Crystal record: LiZnGe (F-43m)

This crystal was built from AuZnGe (F-43m) by replacing Au by Li.

How was it computed?
The DFT code relaxed the cell in r2SCAN, with the DFT code's soft PAW datasets, plane waves to 500 eV, Gaussian smearing of 0.1 eV. A copy was also relaxed with the hybrid HSE06.

Computing times, on virtual CPUs of a shared AMD EPYC server
Method | k-points | One run
r2SCAN | 11×11×11 | 19 s on 1 CPU
r2SCAN+SOC | 11×11×11 | 31 s on 1 CPU
HSE06 | 9×9×9 | 51 s on 2 CPUs
One run is the wall time to compute the 3-atom cell from scratch, at fixed geometry with those k-points, plus any analysis of its bands, orbitals and charges, which differs between methods.

A machine-learned potential finds that this structure, once disturbed, distorts and gains at least 261 meV per atom. The plasma energy is the unscreened one, from the bands' slopes on the Fermi surface, which was sampled on a fine grid of its own, and not on the k-mesh. It is not the plasmon's energy, which is shifted by transitions between bands. Among metals that have been measured, Drude fits to optical data mostly come within 10% of such values for simple and noble metals. They are up to about 40% lower for transition metals and their compounds, and lower still for strongly correlated ones. The product ρλ of resistivity and mean free path follows from the Fermi surface alone, which was sampled on a fine grid of its own, and not on the k-mesh. It assumes one mean free path λ for all electrons, and gives neither ρ nor λ by itself. The smaller it is, the less resistivity a thin film's or wire's surfaces add. As a guide to real films it is rough: among metals that have been measured, fits to resistivity against thickness match it for some, and are larger for most, at times tenfold. HSE06 tends to make a metal's bands too wide and its moments too large, so a GGA is often nearer to measurement.

Where are the atoms?
Cubic, F-43m (No. 216), with a = 5.787 Å
Zn 4c (1/4, 1/4, 1/4)
Ge 4d (1/4, 1/4, 3/4)
Li 4a (0, 0, 0)

What does the calculation predict?
Formation energy (eV/atom): r2SCAN gives 0.121, HSE06 gives 0.125
Volume per atom (Å³): r2SCAN gives 16.15, HSE06 gives 16.58
Drude plasma energy (mean over directions), in eV: r2SCAN gives 8.43
Resistivity times mean free path, ρλ (mean over directions), in 10⁻¹⁶ Ω m²: r2SCAN gives 7.87

It has no band gap in r2SCAN, and the states at the Fermi level are mainly Ge p. It has none in HSE06 either.

What is known of its stability?
At 0 K, r2SCAN finds no imaginary vibration at the zone centre, though the machine-learned potential SevenNet-l3i5 finds it unstable against strain. In r2SCAN it is unstable against its elements.